Relaxed structures: Ca2Ir2GaSi

One point defect at a time was put into Ca2Ir2GaSi: Ir-on-Ca antisite (8-fold site); Si-on-Ga antisite. The perfect cell has 24 atoms. Its lattice was held, and the atoms relaxed.

A neutral Ir-on-Ca antisite (8-fold site) in Ca2Ir2GaSi (P4mm), 24-atom cell, relaxed in r2SCAN:
{"group": "I4mm", "cell": {"a": 8.397, "c": 13.863}, "sites": [["Ca", "2a", 0, 0, 0.0743], ["Ca", "4b", 0, 0.5, 0.0733], ["Ca", "8c", 0.2346, 0.2346, 0.7499], ["Ga", "8c", 0.2295, 0.2295, 0.5139], ["Ir", "2a", 0, 0, 0.5526], ["Ir", "8d", 0, 0.2452, 0.3994], ["Ir", "8d", 0, 0.2537, 0.9179], ["Si", "2a", 0, 0, 0.3084], ["Si", "2a", 0, 0, 0.8463], ["Si", "4b", 0, 0.5, 0.3228]]}

A neutral Ir-on-Ca antisite (8-fold site) in Ca2Ir2GaSi (P4mm), 24-atom cell, relaxed in PBEsol:
{"group": "I4mm", "cell": {"a": 8.332, "c": 13.793}, "sites": [["Ca", "2a", 0, 0, 0.0741], ["Ca", "4b", 0, 0.5, 0.0742], ["Ca", "8c", 0.2356, 0.2356, 0.7495], ["Ga", "8c", 0.2301, 0.2301, 0.5154], ["Ir", "2a", 0, 0, 0.552], ["Ir", "8d", 0, 0.2448, 0.3997], ["Ir", "8d", 0, 0.2538, 0.9178], ["Si", "2a", 0, 0, 0.3067], ["Si", "2a", 0, 0, 0.8434], ["Si", "4b", 0, 0.5, 0.3216]]}

A neutral Ir-on-Ca antisite (8-fold site) in Ca2Ir2GaSi (P4mm), 24-atom cell, relaxed in r2SCAN+SOC:
{"group": "I4mm", "cell": {"a": 8.386, "c": 13.882}, "sites": [["Ca", "2a", 0, 0, 0.0742], ["Ca", "4b", 0, 0.5, 0.0734], ["Ca", "8c", 0.2348, 0.2348, 0.7498], ["Ga", "8c", 0.2301, 0.2301, 0.5142], ["Ir", "2a", 0, 0, 0.552], ["Ir", "8d", 0, 0.2451, 0.3997], ["Ir", "8d", 0, 0.2536, 0.9177], ["Si", "2a", 0, 0, 0.3083], ["Si", "2a", 0, 0, 0.8455], ["Si", "4b", 0, 0.5, 0.3227]]}

A neutral Si-on-Ga antisite in Ca2Ir2GaSi (P4mm), 24-atom cell, relaxed in r2SCAN:
{"group": "I4mm", "cell": {"a": 8.397, "c": 13.863}, "sites": [["Ca", "2a", 0, 0, 0.0003], ["Ca", "2a", 0, 0, 0.4999], ["Ca", "4b", 0, 0.5, 0.0011], ["Ca", "8c", 0.2489, 0.2489, 0.3232], ["Ga", "2a", 0, 0, 0.7616], ["Ga", "4b", 0, 0.5, 0.2631], ["Ir", "8d", 0, 0.2478, 0.1598], ["Ir", "8d", 0, 0.2508, 0.658], ["Si", "2a", 0, 0, 0.2487], ["Si", "8c", 0.2496, 0.2496, 0.5736]]}

A neutral Si-on-Ga antisite in Ca2Ir2GaSi (P4mm), 24-atom cell, relaxed in PBEsol:
{"group": "I4mm", "cell": {"a": 8.332, "c": 13.793}, "sites": [["Ca", "2a", 0, 0, 0.4989], ["Ca", "2a", 0, 0, 0.9996], ["Ca", "4b", 0, 0.5, 0.0002], ["Ca", "8c", 0.2485, 0.2485, 0.3242], ["Ga", "2a", 0, 0, 0.7628], ["Ga", "4b", 0, 0.5, 0.2643], ["Ir", "8d", 0, 0.2483, 0.1598], ["Ir", "8d", 0, 0.2508, 0.6582], ["Si", "2a", 0, 0, 0.2495], ["Si", "8c", 0.2496, 0.2496, 0.5722]]}

A neutral Si-on-Ga antisite in Ca2Ir2GaSi (P4mm), 24-atom cell, relaxed in r2SCAN+SOC:
{"group": "I4mm", "cell": {"a": 8.386, "c": 13.882}, "sites": [["Ca", "2a", 0, 0, 0.0003], ["Ca", "2a", 0, 0, 0.4999], ["Ca", "4b", 0, 0.5, 0.001], ["Ca", "8c", 0.2488, 0.2488, 0.3231], ["Ga", "2a", 0, 0, 0.7619], ["Ga", "4b", 0, 0.5, 0.2634], ["Ir", "8d", 0, 0.2479, 0.1598], ["Ir", "8d", 0, 0.2508, 0.6581], ["Si", "2a", 0, 0, 0.2488], ["Si", "8c", 0.2495, 0.2495, 0.5734]]}
